Tetragonal Cu2FeAl from first principles

Cu2FeAl was built from Mn2FeAl (Pmmm) by replacing Mn by Cu.

Method
We optimised the atoms and lattice with plane-wave PBEsol in our DFT code, keeping the symmetry. We then ran mTASK (VASP) on the result. For comparison we relaxed it with the machine-learned potential PET-OMat-S.

Computing times, on virtual CPUs of a shared AMD EPYC server
Method | k-points | One run
PBEsol (our DFT code) | 14×10×10 | 78 s on 1 CPU
mTASK (VASP) | 14×10×10 | not given
RPA@PBEsol (VASP) | n/a | not given
PET-OMat-S | n/a | under 1 s on 1 CPU
PBEsol+DMFT (w2dynamics) | 16×16×14 | not given
One run is the wall time to compute the 4-atom cell from scratch, at fixed geometry with those k-points, plus any analysis of its bands, orbitals and charges, which differs between methods. The RPA's time for a cell covers about twenty starts of its program, on the primitive cell and several k-meshes, which count as one run. DMFT's k-points and times are for primitive cells, which can have fewer atoms, and one run covers its bands and all the iterations of its loop.

The cell's proportions changed by 34% as it relaxed. mTASK is a more strongly nonlocal form of the meta-GGA TASK, made for the gaps of low-dimensional materials. The density of states is a broadened average over interpolated bands, and can be 20% or more from the value at the Fermi level itself. Bulk Cu2FeAl was computed with parallel spins. At its relaxed geometry under PBEsol, the lower of two antiparallel starts ends within 15 meV per magnetic atom, so the true order is left open.

Structure
The crystal is tetragonal (P4/mmm). Its primitive cell in POSCAR format:
Cu2FeAl
1.0
3.5471 0 0
0 3.5471 0
0 0 3.7094
Al Cu Fe
1 2 1
Direct
0 0.5 0.5
0 0 0
0.5 0.5 0
0.5 0 0.5

Stability
At 0 K, PBEsol finds no imaginary vibration at the zone centre. The RPA's numerical error is about 5 meV per atom in a crystal with a clear gap and 15 in one without (40 in a magnetic metal), or at times three times that, so it doesn't resolve smaller differences. Its formation energies count from magnetic elements whose own energies can be 0.1 to 0.2 eV per atom off. In RPA@PBEsol (VASP), at the PBEsol geometry and so with some strain energy, this crystal's formation energy from the elements is −0.113 eV/atom.

Properties
Formation energy (eV/atom): PBEsol gives −0.132, PET-OMat-S gives −0.119
Spin moment per atom (μB): PBEsol gives 0.36, mTASK gives 0.63
Volume per atom (Å³): PBEsol gives 11.67, PET-OMat-S gives 12.15
Bulk modulus (GPa): PBEsol gives 167, PET-OMat-S gives 142
Density of states at E_F (states/eV per atom): PBEsol gives 0.38, mTASK gives 0.46
Shear modulus (GPa): PBEsol gives 84, PET-OMat-S gives 65
Debye temperature from elasticity (K): PBEsol gives 491, PET-OMat-S gives 435

It has no band gap in PBEsol, and the states at the Fermi level are mainly Fe d. r2SCAN in our DFT code has no result, as it relaxes the parent to another structure. The hybrid HSE06 in our DFT code has no result, as it relaxes the parent to another structure. Dynamical mean-field theory (PBEsol+DMFT in w2dynamics; U = 6.6 eV and J = 0.82 eV on Fe d) describes the paramagnet at 600 K. Such results depend on U and J. The paramagnet is a metal whose quasiparticles are damped, so its mass enhancement is rough. It has a mass enhancement of 4.1 and unscreened d moments of up to 1.4 μB.

Experiment
A sample of this composition has been made, with a cell that fits Fm-3m (Zhang et al., 2004).